Crystal record: Ca3ZrTi2O9 (P4/mmm)

Ca3ZrTi2O9 was modelled from Ba3ZrTi2O9 (P4/mmm; itself made from BaTiO3 by substitution) by replacing Ba by Ca.

How was it computed?
The geometry is from PBEsol (VASP, 520 eV cutoff) under symmetry constraints. Single-point runs followed with the hybrid PBE0 (VASP). Values from the machine-learned potential MACE-MPA-0 follow a separate relaxation.

Computing times, on virtual CPUs of a shared server
Method | k-points | One run
PBEsol (VASP) | 6×6×2 | 3.8 min on 1 CPU
PBE0 (VASP) | 3×3×1 | 2.8 min on 4 CPUs
MACE-MPA-0 | n/a | under 1 s on 1 CPU
One run is the wall time to compute the 15-atom cell from scratch, at fixed geometry with those k-points, plus any analysis of its bands, orbitals and charges, which differs between methods.

A machine-learned potential finds that this structure, once disturbed, distorts and gains at least 67 meV per atom. The PBE0 k-mesh misses a band edge, which was reached by a step of 0.41 eV along the PBEsol bands.

Where are the atoms?
The crystal is tetragonal (P4/mmm). Its primitive cell in POSCAR format:
Ca3ZrTi2O9
1.0
-3.9516 0 0
0 -3.9516 0
0 0 11.7574
O Ti Zr Ca
9 2 1 3
Direct
0.5 0 0.8384
0 0.5 0.8384
0 0 0
0.5 0 0.1616
0 0.5 0.1616
0 0 0.3223
0.5 0 0.5
0 0.5 0.5
0 0 0.6777
0 0 0.8378
0 0 0.1622
0 0 0.5
0.5 0.5 0
0.5 0.5 0.3161
0.5 0.5 0.6839

What does the calculation predict?
Property | Method and value
Band gap (eV) | PBEsol gives 1.52, PBE0 gives 3.75
Formation energy (eV/atom) | PBEsol gives −3.193, MACE-MPA-0 gives −3.201
Volume per atom (Å³) | PBEsol gives 12.24, MACE-MPA-0 gives 12.72
Harmonic-mean electron mass (m_e) | PBEsol gives 0.603
Harmonic-mean hole mass (m_e) | PBEsol gives 1.61

In PBEsol the gap is indirect; the valence edge is mainly O p; the conduction edge is mainly Ti d.

What is known of its stability?
At 0 K, PBEsol finds it unstable, with imaginary vibration at the zone centre (down to 258i cm⁻¹).